Relaxed structures: NbRu3

A uniaxial stress strained NbRu3 along [001]. Positive strain is tensile. The atoms and the rest of the lattice relaxed, so that the only stress is the imposed one.

NbRu3 (I4/mmm), relaxed in optB88-vdW (VASP):
{"group": "I4/mmm", "cell": {"a": 3.88, "c": 7.867}, "sites": [["Nb", "2a", 0, 0, 0], ["Ru", "2b", 0, 0, 0.5], ["Ru", "4d", 0, 0.5, 0.25]]}

NbRu3 (I4/mmm), relaxed in MS1 (VASP):
{"group": "I4/mmm", "cell": {"a": 3.849, "c": 7.811}, "sites": [["Nb", "2a", 0, 0, 0], ["Ru", "2b", 0, 0, 0.5], ["Ru", "4d", 0, 0.5, 0.25]]}

NbRu3 (I4/mmm), relaxed in r2SCAN+rVV10 (VASP):
{"group": "I4/mmm", "cell": {"a": 3.852, "c": 7.817}, "sites": [["Nb", "2a", 0, 0, 0], ["Ru", "2b", 0, 0, 0.5], ["Ru", "4d", 0, 0.5, 0.25]]}

NbRu3 (I4/mmm), relaxed in LDA (SIESTA):
{"group": "I4/mmm", "cell": {"a": 3.824, "c": 7.74}, "sites": [["Nb", "2a", 0, 0, 0], ["Ru", "2b", 0, 0, 0.5], ["Ru", "4d", 0, 0.5, 0.25]]}

NbRu3 (I4/mmm), -1.2% uniaxial strain along [001], relaxed in r2SCAN (VASP):
{"group": "I4/mmm", "cell": {"a": 3.877, "c": 7.738}, "sites": [["Nb", "2a", 0, 0, 0], ["Ru", "2b", 0, 0, 0.5], ["Ru", "4d", 0, 0.5, 0.25]]}

NbRu3 (I4/mmm), -1.2% uniaxial strain along [001], relaxed in PBEsol (Quantum ESPRESSO):
{"group": "I4/mmm", "cell": {"a": 3.853, "c": 7.684}, "sites": [["Nb", "2a", 0, 0, 0], ["Ru", "2b", 0, 0, 0.5], ["Ru", "4d", 0, 0.5, 0.25]]}

NbRu3 (I4/mmm), -1.2% uniaxial strain along [001], relaxed in optB88-vdW (VASP):
{"group": "I4/mmm", "cell": {"a": 3.897, "c": 7.772}, "sites": [["Nb", "2a", 0, 0, 0], ["Ru", "2b", 0, 0, 0.5], ["Ru", "4d", 0, 0.5, 0.25]]}

NbRu3 (I4/mmm), -1.2% uniaxial strain along [001], relaxed in MS1 (VASP):
{"group": "I4/mmm", "cell": {"a": 3.865, "c": 7.719}, "sites": [["Nb", "2a", 0, 0, 0], ["Ru", "2b", 0, 0, 0.5], ["Ru", "4d", 0, 0.5, 0.25]]}

NbRu3 (I4/mmm), -1.2% uniaxial strain along [001], relaxed in r2SCAN+rVV10 (VASP):
{"group": "I4/mmm", "cell": {"a": 3.868, "c": 7.724}, "sites": [["Nb", "2a", 0, 0, 0], ["Ru", "2b", 0, 0, 0.5], ["Ru", "4d", 0, 0.5, 0.25]]}

NbRu3 (I4/mmm), -1.2% uniaxial strain along [001], relaxed in LDA (SIESTA):
{"group": "I4/mmm", "cell": {"a": 3.84, "c": 7.647}, "sites": [["Nb", "2a", 0, 0, 0], ["Ru", "2b", 0, 0, 0.5], ["Ru", "4d", 0, 0.5, 0.25]]}

NbRu3 (I4/mmm), -2.4% uniaxial strain along [001], relaxed in r2SCAN (VASP):
{"group": "I4/mmm", "cell": {"a": 3.895, "c": 7.644}, "sites": [["Nb", "2a", 0, 0, 0], ["Ru", "2b", 0, 0, 0.5], ["Ru", "4d", 0, 0.5, 0.25]]}

NbRu3 (I4/mmm), -2.4% uniaxial strain along [001], relaxed in PBEsol (Quantum ESPRESSO):
{"group": "I4/mmm", "cell": {"a": 3.87, "c": 7.59}, "sites": [["Nb", "2a", 0, 0, 0], ["Ru", "2b", 0, 0, 0.5], ["Ru", "4d", 0, 0.5, 0.25]]}

NbRu3 (I4/mmm), -2.4% uniaxial strain along [001], relaxed in optB88-vdW (VASP):
{"group": "I4/mmm", "cell": {"a": 3.915, "c": 7.677}, "sites": [["Nb", "2a", 0, 0, 0], ["Ru", "2b", 0, 0, 0.5], ["Ru", "4d", 0, 0.5, 0.25]]}

NbRu3 (I4/mmm), -2.4% uniaxial strain along [001], relaxed in MS1 (VASP):
{"group": "I4/mmm", "cell": {"a": 3.883, "c": 7.625}, "sites": [["Nb", "2a", 0, 0, 0], ["Ru", "2b", 0, 0, 0.5], ["Ru", "4d", 0, 0.5, 0.25]]}

NbRu3 (I4/mmm), -2.4% uniaxial strain along [001], relaxed in r2SCAN+rVV10 (VASP):
{"group": "I4/mmm", "cell": {"a": 3.886, "c": 7.63}, "sites": [["Nb", "2a", 0, 0, 0], ["Ru", "2b", 0, 0, 0.5], ["Ru", "4d", 0, 0.5, 0.25]]}

NbRu3 (I4/mmm), -2.4% uniaxial strain along [001], relaxed in LDA (SIESTA):
{"group": "I4/mmm", "cell": {"a": 3.858, "c": 7.554}, "sites": [["Nb", "2a", 0, 0, 0], ["Ru", "2b", 0, 0, 0.5], ["Ru", "4d", 0, 0.5, 0.25]]}

NbRu3 (I4/mmm), -3.6% uniaxial strain along [001], relaxed in r2SCAN (VASP):
{"group": "I4/mmm", "cell": {"a": 3.914, "c": 7.55}, "sites": [["Nb", "2a", 0, 0, 0], ["Ru", "2b", 0, 0, 0.5], ["Ru", "4d", 0, 0.5, 0.25]]}

NbRu3 (I4/mmm), -3.6% uniaxial strain along [001], relaxed in PBEsol (Quantum ESPRESSO):
{"group": "I4/mmm", "cell": {"a": 3.889, "c": 7.497}, "sites": [["Nb", "2a", 0, 0, 0], ["Ru", "2b", 0, 0, 0.5], ["Ru", "4d", 0, 0.5, 0.25]]}

NbRu3 (I4/mmm), -3.6% uniaxial strain along [001], relaxed in optB88-vdW (VASP):
{"group": "I4/mmm", "cell": {"a": 3.934, "c": 7.583}, "sites": [["Nb", "2a", 0, 0, 0], ["Ru", "2b", 0, 0, 0.5], ["Ru", "4d", 0, 0.5, 0.25]]}

NbRu3 (I4/mmm), -3.6% uniaxial strain along [001], relaxed in MS1 (VASP):
{"group": "I4/mmm", "cell": {"a": 3.902, "c": 7.531}, "sites": [["Nb", "2a", 0, 0, 0], ["Ru", "2b", 0, 0, 0.5], ["Ru", "4d", 0, 0.5, 0.25]]}

NbRu3 (I4/mmm), -3.6% uniaxial strain along [001], relaxed in r2SCAN+rVV10 (VASP):
{"group": "I4/mmm", "cell": {"a": 3.905, "c": 7.536}, "sites": [["Nb", "2a", 0, 0, 0], ["Ru", "2b", 0, 0, 0.5], ["Ru", "4d", 0, 0.5, 0.25]]}

NbRu3 (I4/mmm), -3.6% uniaxial strain along [001], relaxed in LDA (SIESTA):
{"group": "I4/mmm", "cell": {"a": 3.877, "c": 7.461}, "sites": [["Nb", "2a", 0, 0, 0], ["Ru", "2b", 0, 0, 0.5], ["Ru", "4d", 0, 0.5, 0.25]]}

NbRu3 (I4/mmm), -3.6% uniaxial strain along [001], other dimensions held, relaxed in r2SCAN (VASP):
{"group": "I4/mmm", "cell": {"a": 3.86, "c": 7.55}, "sites": [["Nb", "2a", 0, 0, 0], ["Ru", "2b", 0, 0, 0.5], ["Ru", "4d", 0, 0.5, 0.25]]}

NbRu3 (I4/mmm), -3.6% uniaxial strain along [001], other dimensions held, relaxed in PBEsol (Quantum ESPRESSO):
{"group": "I4/mmm", "cell": {"a": 3.836, "c": 7.497}, "sites": [["Nb", "2a", 0, 0, 0], ["Ru", "2b", 0, 0, 0.5], ["Ru", "4d", 0, 0.5, 0.25]]}

NbRu3 (I4/mmm), -3.6% uniaxial strain along [001], other dimensions held, relaxed in optB88-vdW (VASP):
{"group": "I4/mmm", "cell": {"a": 3.88, "c": 7.583}, "sites": [["Nb", "2a", 0, 0, 0], ["Ru", "2b", 0, 0, 0.5], ["Ru", "4d", 0, 0.5, 0.25]]}

NbRu3 (I4/mmm), -3.6% uniaxial strain along [001], other dimensions held, relaxed in MS1 (VASP):
{"group": "I4/mmm", "cell": {"a": 3.849, "c": 7.531}, "sites": [["Nb", "2a", 0, 0, 0], ["Ru", "2b", 0, 0, 0.5], ["Ru", "4d", 0, 0.5, 0.25]]}

NbRu3 (I4/mmm), -3.6% uniaxial strain along [001], other dimensions held, relaxed in r2SCAN+rVV10 (VASP):
{"group": "I4/mmm", "cell": {"a": 3.852, "c": 7.536}, "sites": [["Nb", "2a", 0, 0, 0], ["Ru", "2b", 0, 0, 0.5], ["Ru", "4d", 0, 0.5, 0.25]]}

NbRu3 (I4/mmm), -3.6% uniaxial strain along [001], other dimensions held, relaxed in LDA (SIESTA):
{"group": "I4/mmm", "cell": {"a": 3.824, "c": 7.461}, "sites": [["Nb", "2a", 0, 0, 0], ["Ru", "2b", 0, 0, 0.5], ["Ru", "4d", 0, 0.5, 0.25]]}
